Relaxed structures: FeSn2

Films of FeSn2 with (101) faces were cut to different thicknesses. Each has the bulk's composition, and bare surfaces. The in-plane lattice was held at the bulk's, and all atoms relaxed.

The (101) surface of FeSn2 (I4/mcm), 4.1 Å film, spin-polarized, not the ground state, relaxed in PBEsol (VASP):
6
Lattice="5.2532 0 0 -1.3132 5.0864 0 0 0 15.745" pbc="T T F"
Sn 0.651 1.482 6.618
Sn 2.668 4.086 6.617
Fe 3.226 1.57 6.947
Fe 2.028 2.499 8.798
Sn -0.651 2.587 9.127
Sn 1.273 5.07 9.127

The (101) surface of FeSn2 (I4/mcm), 6.1 Å film, spin-polarized, not the ground state, relaxed in PBEsol (VASP):
9
Lattice="5.2532 0 0 -1.3132 5.0864 0 0 0 17.7795" pbc="T T F"
Sn 2.201 3.871 6.509
Sn 0.648 0.877 7.04
Fe 3.2 1.434 7.061
Sn -0.662 3.228 8.424
Fe 1.919 2.476 8.89
Sn 3.292 0.166 9.356
Sn 0.688 0.847 10.739
Fe 0.589 3.457 10.718
Sn 3.199 3.098 11.271

The (101) surface of FeSn2 (I4/mcm), 8.1 Å film, spin-polarized, not the ground state, relaxed in PBEsol (VASP):
12
Lattice="5.2532 0 0 -1.3132 5.0864 0 0 0 19.8141" pbc="T T F"
Sn 2.297 3.929 6.508
Sn 0.717 0.972 6.96
Fe 3.245 1.516 7.066
Sn -0.579 3.288 8.453
Fe 2.014 2.513 8.933
Sn 3.328 0.145 9.309
Sn 0.612 0.872 10.505
Fe 0.613 3.59 10.881
Sn 3.207 2.815 11.361
Fe -0.618 4.587 12.748
Sn 3.224 0.045 12.854
Sn 0.331 2.174 13.306

The (101) surface of FeSn2 (I4/mcm), 10.2 Å film, spin-polarized, not the ground state, relaxed in PBEsol (VASP):
15
Lattice="5.2532 0 0 -1.3132 5.0864 0 0 0 21.8486" pbc="T T F"
Sn 2.215 3.894 6.486
Sn 0.654 0.927 6.968
Fe 3.184 1.492 7.061
Sn -0.625 3.263 8.435
Fe 1.949 2.491 8.942
Sn 3.287 0.104 9.262
Sn 0.586 0.814 10.544
Fe 0.629 3.524 10.924
Sn 3.269 2.804 11.305
Sn 3.22 0.156 12.587
Fe -0.701 4.544 12.907
Sn 0.69 2.245 13.413
Fe 4.59 0.403 14.788
Sn 3.361 2.899 14.88
Sn 1.904 0.065 15.363
